Trigonal PtNi2Sn4 from first principles

The starting structure is a calculated one from the Alexandria database (agm002168940).

Structure relaxed by r2SCAN in the program VASP. Relaxed separately: PBEsol (VASP) and the machine-learned potential SevenNet-l3i5.

Computing times, on virtual CPUs of a shared AMD EPYC server
Method | k-points | One run
r2SCAN (VASP) | 10×10×10 | not given
r2SCAN (GPAW) | 10×10×10 | 52 min on 8 CPUs
PBEsol (VASP) | 10×10×10 | not given
mTASK (VASP) | 10×10×10 | not given
SevenNet-l3i5 | n/a | under 1 s on 1 CPU
PBEsol+DMFT (w2dynamics) | 10×10×10 | not given
One run is the wall time to compute the 7-atom cell from scratch, at fixed geometry with those k-points, plus any analysis of its bands, orbitals and charges, which differs between methods. DMFT's k-points and times are for primitive cells, which can have fewer atoms, and one run covers its bands and all the iterations of its loop.

The properties listed below are for a state with no moment on Ni. The density of states is a broadened average over interpolated bands, and can be 20% or more from the value at the Fermi level itself.

The crystal is trigonal (R-3m). Its primitive cell in POSCAR format:
PtNi2Sn4
1.0
2.0807 3.6038 0
-2.0807 3.6038 0
0 -2.4026 8.9375
Ni Sn Pt
2 4 1
Direct
0.0984 0.0984 0.2952
0.9016 0.9016 0.7048
0.2 0.2 0.6
0.8 0.8 0.4
0.3837 0.3837 0.151
0.6163 0.6163 0.849
0 0 0

Property | r2SCAN | PBEsol | SevenNet-l3i5
Formation energy (eV/atom) | −0.310 | −0.377 | −0.324
Volume per atom (Å³) | 19.15 | 18.86 | 19.72
Bulk modulus (GPa) | n/a | n/a | 100
Density of states at E_F (states/eV per atom) | 0.32 | 0.34 | n/a

It has no band gap in r2SCAN, and the states at the Fermi level are mainly Ni d and Sn p. Dynamical mean-field theory (PBEsol+DMFT in w2dynamics; U = 8.5 eV and J = 0.93 eV on Ni d) describes the paramagnet at 600 K. Such results depend on U and J. The paramagnet is a Fermi liquid. It has a mass enhancement of 1.1 and no large unscreened d moment.

At 0 K, SevenNet-l3i5 finds no imaginary vibration in a supercell of 28 atoms.